Magnetic moments of Ba2LaMn2O7 (I4/mmm)

The starting structure is Materials Project mp-1228437.

Method
VASP relaxed the atoms and the lattice in PBE+U, with PBE PAW potentials (O, Mn_pv, Ba_sv_GW, La), a 520 eV cutoff, Gaussian smearing of 0.05 eV, U = 3.9 eV on Mn d and 6×6×6 k-points along the computed cell's own vectors. r2SCAN was run once at that geometry, with no U, from the same starting spins. The spins are collinear and spin–orbit coupling is left out, so no moment has an orbital part. An atom's moment is the part within a sphere round it, so the atoms' moments needn't add up to the cell's. In a test, such moments on V to Ni lay typically 0.2 to 0.4 μB from measured ordered moments. In a test, a search of spin orders like the one below ended with antiparallel spins for three in four known antiferromagnets, and with parallel ones for seven in eight ferromagnets.

Computing times, on virtual CPUs of a shared server
Method | k-points | Work | Runs | Total CPU time
PBE+U (VASP) | 6×6×6 | 1 cell of 12 atoms, relaxed | 7 | 4.2 h
r2SCAN (VASP) | 6×6×6 | 1 cell of 12 atoms, fixed geometry | 1 | 29 min
A total includes any relaxation, mostly from another method's geometry, and further runs for band edges, spin states, other properties or references, whose cells and meshes can differ.

In a metal, r2SCAN tends to overstate moments. The PBE+U formation energy is against the pure elements, each relaxed by the same method but with no U on Mn. It includes the fitted corrections of Wang et al. (2021) that the Materials Project uses: −0.687 eV for each O and −1.668 eV for each Mn. In a test on known compounds, such values lay typically 0.05 eV per atom from measured enthalpies, and over 0.18 in one case of ten. It doesn't show whether the crystal is stable against other compounds.

Structure
The crystal is tetragonal (I4/mmm). Its 12-atom cell in JSON:
{"lattice_angstrom": [[0.0, -3.9907, 0.0], [-3.9907, 0.0, 0.0], [1.9954, -1.9954, -10.4455]], "species": ["O", "O", "O", "O", "O", "O", "O", "Mn", "Mn", "Ba", "Ba", "La"], "fractional": [[0.8134, 0.1866, 0.3732], [0.1866, 0.8134, 0.6268], [0.9133, 0.5867, 0.1733], [0.4133, 0.0867, 0.1733], [0.0867, 0.4133, 0.8267], [0.5867, 0.9133, 0.8267], [0.0, 0.0, 0.0], [0.9065, 0.0935, 0.187], [0.0935, 0.9065, 0.813], [0.6816, 0.3184, 0.6368], [0.3184, 0.6816, 0.3632], [0.5, 0.5, 0.0]]}

Spin moments in μB, in the same order of atoms:
PBE+U: −0.05 −0.05 −0.06 −0.06 −0.06 −0.06 −0.05 3.58 3.58 0.00 0.00 0.02
r2SCAN: 0.00 0.00 0.00 0.00 0.00 0.00 0.00 3.36 3.36 0.00 0.00 0.02

Results
Property | Method and value
Net spin moment of the 12-atom cell | PBE+U gives 7.00 μB, r2SCAN gives 7.00 μB
Formation energy | PBE+U gives −2.810 eV/atom
Volume | PBE+U gives 13.86 Å³ per atom

In PBE+U the state given has parallel spins, and no gap or one of under 0.1 eV. Its spins started with sizes of 5 μB on Mn. The crystal was first relaxed from a start with parallel spins, and two other patterns of signs were then tried at that geometry. The first state is the one given. The nearest other had antiparallel spins that cancel, and lay within 1 meV per atom of Mn of it, above or below. So small a difference leaves the true order open. The relaxation kept the symmetry of the atoms and their starting spins. Any distortions of under 0.02 Å were then averaged out.